Relaxed structures: AgCuIn2Se4

The Ag and In atoms of AgCuIn2Se4 were arranged in different patterns on the sites that they share. All patterns used one cell of 16 atoms with 6 of these sites, and the atoms and the lattice relaxed.

AgCuIn2Se4 (C2), relaxed in PBE (VASP):
{"group": "C2", "cell": {"a": 8.503, "b": 12.019, "c": 6.013, "beta": 134.99}, "sites": [["Ag", "2a", 0, 0.9999, 0], ["Cu", "2b", 0, 0.75, 0.5], ["In", "2a", 0, 0.5, 0], ["In", "2b", 0, 0.25, 0.5], ["Se", "4c", 0.2344, 0.6319, 0.4986], ["Se", "4c", 0.236, 0.8682, 0.9705]]}

AgCuIn2Se4 (Fmm2), relaxed in PBE (VASP):
{"group": "Fmm2", "cell": {"a": 8.515, "b": 8.519, "c": 11.965}, "sites": [["Ag", "4a", 0, 0, 0.7498], ["Cu", "4a", 0, 0, 0.2502], ["In", "8b", 0.25, 0.25, 0], ["Se", "8c", 0, 0.2345, 0.3669], ["Se", "8d", 0.2343, 0, 0.1331]]}
